Computed properties of TiCoGe2 (Pmn21)

TiCoGe2 was built from TiNiGe2 (Pmn21; itself made from NiSi by substitution) by replacing Ni by Co.

Structure relaxed by PBEsol in the program GPAW. Relaxed separately: the machine-learned potential PET-OMat-S.

Computing times, on virtual CPUs of a shared server
Method | k-points | One run
PBEsol (GPAW) | 9×6×7 | 2 min on 4 CPUs
SCAN (VASP) | 9×6×7 | not given
PET-OMat-S | n/a | under 1 s on 1 CPU
One run is the wall time to compute the 8-atom cell from scratch, at fixed geometry with those k-points, plus any analysis of its bands, orbitals and charges, which differs between methods.

The density of states is a broadened average over interpolated bands, and can be 20% or more from the value at the Fermi level itself. The properties listed below are for a state with no moment on Co.

Formation energy (eV/atom): PBEsol gives −0.357, PET-OMat-S gives −0.272
Volume per atom (Å³): PBEsol gives 13.94, PET-OMat-S gives 14.46
Bulk modulus (GPa): PET-OMat-S gives 133
Density of states at E_F (states/eV per atom): PBEsol gives 0.59

It has no band gap in PBEsol, and the states at the Fermi level are mainly Co d and Ti d.

At 0 K, PET-OMat-S finds no imaginary vibration in a supercell of 64 atoms.

The crystal is orthorhombic (Pmn21). Its primitive cell in extended XYZ format, in Å:
8
Lattice="3.8772 0 0 0 5.711 0 0 0 5.0346" pbc="T T T"
Ti 1.939 0.513 1.755
Ti 0 5.198 4.272
Co 0 2.305 3.272
Co 1.939 3.406 0.755
Ge 0 4.508 1.701
Ge 1.939 3.698 3.341
Ge 0 2.013 0.824
Ge 1.939 1.203 4.218